Relaxed structures: Bi3Se4

In Bi3Se4, one Bi atom in 12 (site 2 of 2) was replaced by Al or Ga. All runs used one cell of 28 atoms, in which the atoms and the lattice relaxed.

Al substituting for Bi (site 2 of 2) in Bi3Se4 (R-3m), 1 in 12, relaxed in r2SCAN+D3(BJ) (VASP):
{"group": "R3m", "cell": {"a": 8.478, "c": 38.165}, "sites": [["Al", "3a", 0, 0, 0.9263], ["Bi", "3a", 0, 0, 0.074], ["Bi", "3a", 0, 0, 0.5076], ["Bi", "9b", 0.0015, 0.5008, 0.4997], ["Bi", "9b", 0.0027, 0.5014, 0.0712], ["Bi", "9b", 0.1672, 0.3345, 0.2614], ["Se", "3a", 0, 0, 0.2094], ["Se", "3a", 0, 0, 0.3654], ["Se", "3a", 0, 0, 0.6322], ["Se", "3a", 0, 0, 0.7887], ["Se", "9b", 0.0345, 0.5172, 0.6277], ["Se", "9b", 0.1686, 0.3372, 0.7015], ["Se", "9b", 0.1729, 0.3458, 0.1249], ["Se", "9b", 0.1819, 0.3637, 0.5457]]}

Al substituting for Bi (site 2 of 2) in Bi3Se4 (R-3m), 1 in 12, relaxed in rev-vdW-DF2 (VASP):
{"group": "R3m", "cell": {"a": 8.521, "c": 37.962}, "sites": [["Al", "3a", 0, 0, 0.572], ["Bi", "3a", 0, 0, 0.4269], ["Bi", "3a", 0, 0, 0.9923], ["Bi", "9b", 0.0007, 0.5003, 0.5709], ["Bi", "9b", 0.1673, 0.3347, 0.3338], ["Bi", "9b", 0.1681, 0.3361, 0.7634], ["Se", "3a", 0, 0, 0.1369], ["Se", "3a", 0, 0, 0.2898], ["Se", "3a", 0, 0, 0.712], ["Se", "3a", 0, 0, 0.8656], ["Se", "9b", 0.0039, 0.502, 0.1341], ["Se", "9b", 0.0115, 0.5057, 0.7093], ["Se", "9b", 0.0279, 0.5139, 0.2868], ["Se", "9b", 0.1827, 0.3654, 0.2031]]}

Ga substituting for Bi (site 2 of 2) in Bi3Se4 (R-3m), 1 in 12, relaxed in r2SCAN+D3(BJ) (VASP):
{"group": "R3m", "cell": {"a": 8.463, "c": 39.038}, "sites": [["Bi", "3a", 0, 0, 0.4977], ["Bi", "3a", 0, 0, 0.9275], ["Bi", "9b", 0.1672, 0.3345, 0.8331], ["Bi", "9b", 0.1673, 0.3347, 0.2614], ["Bi", "9b", 0.1704, 0.3409, 0.4026], ["Ga", "3a", 0, 0, 0.0738], ["Se", "3a", 0, 0, 0.2102], ["Se", "3a", 0, 0, 0.3675], ["Se", "3a", 0, 0, 0.6321], ["Se", "3a", 0, 0, 0.7908], ["Se", "9b", 0.1668, 0.3336, 0.9652], ["Se", "9b", 0.1668, 0.3336, 0.1252], ["Se", "9b", 0.1676, 0.3351, 0.7016], ["Se", "9b", 0.1683, 0.3366, 0.5442]]}

Ga substituting for Bi (site 2 of 2) in Bi3Se4 (R-3m), 1 in 12, relaxed in rev-vdW-DF2 (VASP):
{"group": "R3m", "cell": {"a": 8.519, "c": 38.596}, "sites": [["Bi", "3a", 0, 0, 0.0024], ["Bi", "3a", 0, 0, 0.5712], ["Bi", "9b", 0.0013, 0.5007, 0.0002], ["Bi", "9b", 0.0018, 0.5009, 0.5705], ["Bi", "9b", 0.0071, 0.5035, 0.4317], ["Ga", "3a", 0, 0, 0.4275], ["Se", "3a", 0, 0, 0.1348], ["Se", "3a", 0, 0, 0.289], ["Se", "3a", 0, 0, 0.7101], ["Se", "3a", 0, 0, 0.8652], ["Se", "9b", 0.0015, 0.5008, 0.1341], ["Se", "9b", 0.002, 0.501, 0.2885], ["Se", "9b", 0.1668, 0.3337, 0.0426], ["Se", "9b", 0.1669, 0.3339, 0.1989]]}
